Relaxed structures: La2AgSi3

One point defect at a time was put into La2AgSi3: Si vacancy (site 1 of 2); Ag-on-Si antisite (site 2 of 2); La vacancy (next to 2 Ag and 10 Si). The perfect cell has 24 atoms. Its lattice was held, and the atoms relaxed.

La2AgSi3 (Fmmm), relaxed in N12 (VASP):
{"group": "Fmmm", "cell": {"a": 8.324, "b": 8.503, "c": 14.341}, "sites": [["Ag", "8i", 0, 0, 0.3346], ["La", "8f", 0.25, 0.25, 0.25], ["La", "8h", 0, 0.2447, 0], ["Si", "8i", 0, 0, 0.1628], ["Si", "16n", 0.2432, 0, 0.0813]]}

A neutral Si vacancy (site 1 of 2) in La2AgSi3 (Fmmm), 24-atom cell, relaxed in r2SCAN (our DFT code):
23
Lattice="-8.4122 0 0 0 -4.4493 -7.2575 0 -4.4493 7.2575" pbc="T T T"
Si -6.354 -4.449 -6.078
Si -2.058 -4.449 -6.078
Si 0 -4.449 -4.888
Ag -4.206 -4.449 -4.843
Si -4.206 -4.449 -2.358
Ag 0 -4.449 -2.439
Si -6.293 -4.449 -1.165
Si -2.119 -4.449 -1.165
La 0 -6.702 -0.01
La -4.206 -6.582 0.009
La -4.206 -2.317 0.009
La 0 -2.197 -0.01
Si -6.188 -4.449 1.214
Si -2.224 -4.449 1.214
Ag 0 -4.449 2.36
La -6.332 -6.647 3.625
La -2.08 -6.647 3.625
La -6.332 -2.251 3.625
La -2.08 -2.251 3.625
Ag -4.206 -4.449 4.862
Si 0 -4.449 4.873
Si -6.365 -4.449 6.065
Si -2.047 -4.449 6.065

A neutral Si vacancy (site 1 of 2) in La2AgSi3 (Fmmm), 24-atom cell, relaxed in PBEsol (our DFT code):
23
Lattice="-8.3566 0 0 0 -4.3483 -7.2076 0 -4.3483 7.2076" pbc="T T T"
Si -6.306 -4.348 -6.034
Si -2.05 -4.348 -6.034
Ag -4.178 -4.348 -4.805
Si 0 -4.348 -4.846
Ag 0 -4.348 -2.413
Si -4.178 -4.348 -2.342
Si -6.253 -4.348 -1.149
Si -2.103 -4.348 -1.149
La 0 -6.554 -0.009
La -4.178 -6.451 0.005
La -4.178 -2.245 0.005
La 0 -2.143 -0.009
Si -6.132 -4.348 1.225
Si -2.224 -4.348 1.225
Ag 0 -4.348 2.337
La -6.288 -6.501 3.598
La -2.069 -6.501 3.598
La -6.288 -2.196 3.598
La -2.069 -2.196 3.598
Ag -4.178 -4.348 4.793
Si 0 -4.348 4.829
Si -6.313 -4.348 6.016
Si -2.044 -4.348 6.016

A neutral Si vacancy (site 1 of 2) in La2AgSi3 (Fmmm), 24-atom cell, relaxed in N12 (VASP):
23
Lattice="-8.3245 0 0 0 -4.2516 -7.1703 0 -4.2516 7.1703" pbc="T T T"
Si -6.3 -4.252 -6.013
Si -2.025 -4.252 -6.013
Ag -4.162 -4.252 -4.781
Si 0 -4.252 -4.838
Ag 0 -4.252 -2.386
Si -4.162 -4.252 -2.31
Si -6.208 -4.252 -1.131
Si -2.117 -4.252 -1.131
La 0 -6.402 -0.004
La -4.162 -6.334 -0.006
La -4.162 -2.169 -0.006
La 0 -2.101 -0.004
Si -6.096 -4.252 1.21
Si -2.228 -4.252 1.21
Ag 0 -4.252 2.327
La -6.279 -6.373 3.584
La -2.046 -6.373 3.584
La -6.279 -2.131 3.584
La -2.046 -2.131 3.584
Ag -4.162 -4.252 4.721
Si 0 -4.252 4.827
Si -6.301 -4.252 5.991
Si -2.023 -4.252 5.991

A neutral Ag-on-Si antisite (site 2 of 2) in La2AgSi3 (Fmmm), 24-atom cell, relaxed in r2SCAN (our DFT code):
24
Lattice="-8.4122 0 0 0 -4.4493 -7.2575 0 -4.4493 7.2575" pbc="T T T"
Ag -6.382 -4.449 -6.106
Si -2.051 -4.449 -6.066
Ag -4.111 -4.449 -4.769
Si -0.046 -4.449 -4.84
La -6.299 -6.66 -3.595
La -2.082 -6.669 -3.631
La -6.299 -2.238 -3.595
La -2.082 -2.23 -3.631
Ag -0.019 -4.449 -2.366
Si -4.215 -4.449 -2.33
Si -6.275 -4.449 -1.169
Si -2.165 -4.449 -1.153
La -0.06 -6.731 -0.029
La -4.189 -6.638 -0.004
La -4.189 -2.26 -0.004
La -0.06 -2.168 -0.029
Si -6.269 -4.449 1.19
Si -2.158 -4.449 1.19
Si -4.208 -4.449 2.354
Ag -0.003 -4.449 2.373
Si -8.403 -4.449 4.835
Ag -4.168 -4.449 4.811
Si -6.347 -4.449 5.982
Si -2.041 -4.449 6.071

A neutral Ag-on-Si antisite (site 2 of 2) in La2AgSi3 (Fmmm), 24-atom cell, relaxed in PBEsol (our DFT code):
24
Lattice="-8.3566 0 0 0 -4.3483 -7.2076 0 -4.3483 7.2076" pbc="T T T"
Ag -6.339 -4.348 -6.063
Si -2.036 -4.348 -6.027
Si -0.04 -4.348 -4.807
Ag -4.081 -4.348 -4.737
La -6.256 -6.506 -3.574
La -2.072 -6.519 -3.605
La -6.256 -2.191 -3.574
La -2.072 -2.178 -3.605
Ag -0.019 -4.348 -2.356
Si -4.19 -4.348 -2.317
Si -6.24 -4.348 -1.162
Si -2.146 -4.348 -1.153
La -0.055 -6.569 -0.029
La -4.165 -6.492 -0.002
La -4.165 -2.205 -0.002
La -0.055 -2.127 -0.029
Si -6.233 -4.348 1.187
Si -2.139 -4.348 1.184
Si -4.181 -4.348 2.345
Ag -0.004 -4.348 2.361
Si -8.347 -4.348 4.8
Ag -4.143 -4.348 4.782
Si -6.3 -4.348 5.944
Si -2.031 -4.348 6.024

A neutral Ag-on-Si antisite (site 2 of 2) in La2AgSi3 (Fmmm), 24-atom cell, relaxed in N12 (VASP):
24
Lattice="-8.3245 0 0 0 -4.2516 -7.1703 0 -4.2516 7.1703" pbc="T T T"
Ag -6.319 -4.252 -6.031
Si -2.017 -4.252 -6.013
Si -0.064 -4.252 -4.79
Ag -4.061 -4.252 -4.713
La -6.235 -6.369 -3.546
La -6.235 -2.134 -3.546
Si -4.173 -4.252 -2.289
Ag -0.013 -4.252 -2.343
Si -6.195 -4.252 -1.146
Si -2.153 -4.252 -1.144
La -4.14 -6.352 -0.007
La -0.054 -6.411 -0.03
La -4.14 -2.151 -0.007
La -0.054 -2.092 -0.03
Si -6.188 -4.252 1.174
Si -2.146 -4.252 1.168
Si -4.163 -4.252 2.318
Ag 0 -4.252 2.346
La -2.068 -6.377 3.584
La -2.068 -2.126 3.584
Ag -4.126 -4.252 4.765
Si 0 -4.252 4.793
Si -6.299 -4.252 5.902
Si -2.007 -4.252 6

A neutral La vacancy (next to 2 Ag and 10 Si) in La2AgSi3 (Fmmm), 24-atom cell, relaxed in r2SCAN (our DFT code):
{"group": "Amm2", "cell": {"a": 8.412, "b": 14.515, "c": 8.899}, "sites": [["Ag", "4d", 0, 0.1645, 0.5051], ["Ag", "4e", 0.5, 0.163, 0.0025], ["La", "2a", 0, 0, 0.2412], ["La", "2a", 0, 0, 0.7553], ["La", "2b", 0.5, 0, 0.7429], ["La", "8f", 0.2501, 0.2495, 0.2521], ["Si", "4d", 0, 0.1641, 0.9987], ["Si", "4e", 0.5, 0.1639, 0.5086], ["Si", "8f", 0.2422, 0.0817, 0.997], ["Si", "8f", 0.2574, 0.0813, 0.4943]]}

A neutral La vacancy (next to 2 Ag and 10 Si) in La2AgSi3 (Fmmm), 24-atom cell, relaxed in PBEsol (our DFT code):
{"group": "Amm2", "cell": {"a": 8.357, "b": 14.415, "c": 8.697}, "sites": [["Ag", "4d", 0, 0.1644, 0.5042], ["Ag", "4e", 0.5, 0.1624, 0.0053], ["La", "2a", 0, 0, 0.2418], ["La", "2a", 0, 0, 0.7549], ["La", "2b", 0.5, 0, 0.7437], ["La", "8f", 0.2501, 0.2491, 0.752], ["Si", "4d", 0, 0.1646, 0.9989], ["Si", "4e", 0.5, 0.1647, 0.5068], ["Si", "8f", 0.2427, 0.0818, 0.998], ["Si", "8f", 0.257, 0.0815, 0.4931]]}

A neutral La vacancy (next to 2 Ag and 10 Si) in La2AgSi3 (Fmmm), 24-atom cell, relaxed in N12 (VASP):
{"group": "Amm2", "cell": {"a": 8.324, "b": 14.341, "c": 8.503}, "sites": [["Ag", "4d", 0, 0.164, 0.501], ["Ag", "4e", 0.5, 0.1599, 0.0121], ["La", "2a", 0, 0, 0.2434], ["La", "2a", 0, 0, 0.7527], ["La", "2b", 0.5, 0, 0.745], ["La", "8f", 0.2503, 0.2469, 0.7521], ["Si", "4d", 0, 0.1635, 0.9999], ["Si", "4e", 0.5, 0.164, 0.5019], ["Si", "8f", 0.2394, 0.0811, 0.9986], ["Si", "8f", 0.2604, 0.0807, 0.4925]]}
